Computed properties of NiSe6Br2 (P-1)

This crystal was derived from PdSe6Br2 (P-1) by replacing Pd by Ni.

r2SCAN+rVV10: meta-GGA DFT (our DFT code), gave the structure
HSE06: hybrid DFT (our DFT code), at the r2SCAN+rVV10 geometry
rVV10: plane-wave DFT (our DFT code), relaxed for itself

Computing times, on virtual CPUs of a shared AMD EPYC server
Method | k-points | One run
r2SCAN+rVV10 (our DFT code) | 6×4×4 | 1.7 min on 1 CPU
rVV10 (our DFT code) | 6×4×4 | 70 s on 1 CPU
r2SCAN (VASP) | 6×4×4 | not given
HSE06 (our DFT code) | 4×2×2 | 61 s on 1 CPU
PBE0 (VASP) | 4×2×2 | not given
One run is the wall time to compute the 9-atom cell from scratch, at fixed geometry with those k-points, plus any analysis of its bands, orbitals and charges, which differs between methods.

The properties listed below are for a state with no moment on Ni. The formation energy's elemental references include the Br2 molecule.

Property | Method and value
Band gap (eV) | r2SCAN+rVV10 gives 0.77, HSE06 gives 1.78, rVV10 gives 0.41
Formation energy (eV/atom) | r2SCAN+rVV10 gives −0.222, rVV10 gives −0.186
Volume per atom (Å³) | r2SCAN+rVV10 gives 25.96, rVV10 gives 26.54
Bulk modulus (GPa) | rVV10 gives 23

In r2SCAN+rVV10 the gap is direct; the valence edge is mainly Se p and Ni d; the conduction edge is mainly Se p and Ni d. PBE0 typically makes a semiconductor's gap 0.5 eV too wide. The hybrid PBE0 in the program VASP disagrees on the band gap, giving 2.50 eV. PBEsol+DMFT in the program w2dynamics has no result, as its Monte Carlo chains stayed in different states.

At 0 K, r2SCAN+rVV10 finds no imaginary vibration at the zone centre.

{"space_group": "P-1 (No. 2)", "abc_angstrom": [4.319, 7.547, 7.989], "angles": [65.5, 86.01, 80.36], "sites": [["Se", "2i", 0.063, 0.5189, 0.759], ["Se", "2i", 0.1476, 0.7416, 0.2748], ["Se", "2i", 0.1882, 0.2142, 0.4886], ["Br", "2i", 0.6066, 0.1588, 0.1239], ["Ni", "1a", 0, 0, 0]]}